B4P3As (Amm2)

This crystal was derived from B4P3Sb (Amm2; itself made from BP by substitution) by replacing Sb by As.

Method
r2SCAN: meta-GGA DFT (VASP), gave the structure
HSE06: hybrid DFT (VASP), at the r2SCAN geometry
PBEsol: plane-wave DFT (VASP), relaxed for itself

Computing times, on virtual CPUs of a shared Intel Xeon server
Method | k-points | One run
r2SCAN (VASP) | 12×7×7 | 2.8 min on 1 CPU
PBEsol (VASP) | 12×7×7 | 75 s on 1 CPU
revTPSS (VASP) | 12×7×7 | 4.9 min on 1 CPU
HSE06 (VASP) | 6×4×4 | 3.4 min on 8 CPUs
One run is the wall time to compute the 8-atom cell from scratch, at fixed geometry with those k-points, plus any analysis of its bands, orbitals and charges, which differs between methods.

The formation energy's elemental references include orthorhombic P. The hardness isn't simulated, but is estimated as 0.151 times the shear modulus, by Teter's empirical rule. In tests on known covalent crystals, that was typically within 20% of the measured hardness, and at times 50% off. It leaves out the hardening of real samples by alloying, dopants and other defects.

Structure
The crystal is orthorhombic (Amm2). Its primitive cell in POSCAR format:
B4P3As
1.0
3.2493 0 0
0 3.2498 4.5971
0 -3.2498 4.5971
B P As
4 3 1
Direct
0 0.5037 0.99
0.5 0.5068 0.5068
0.5 0.9997 0.9997
0 0.99 0.5037
0.5 0.8737 0.3764
0 0.8743 0.8743
0.5 0.3764 0.8737
0 0.3754 0.3754

Properties
Band gap (eV): r2SCAN gives 1.32, HSE06 gives 1.84, PBEsol gives 1.00
Formation energy (eV/atom): r2SCAN gives −0.383, PBEsol gives −0.320
Volume per atom (Å³): r2SCAN gives 12.14, PBEsol gives 12.05
Bulk modulus (GPa): r2SCAN gives 163, PBEsol gives 162
Vickers hardness estimate (GPa): r2SCAN gives 24.8, PBEsol gives 23.1
Harmonic-mean hole mass (m_e): r2SCAN gives 0.26

In r2SCAN the gap is indirect; the valence edge is mainly B p, P p and As p. The machine-learned potential SevenNet-l3i5 disagrees on the Vickers hardness estimate, giving 9.8 GPa.

Stability
At 0 K, PBEsol finds no imaginary vibration at the zone centre.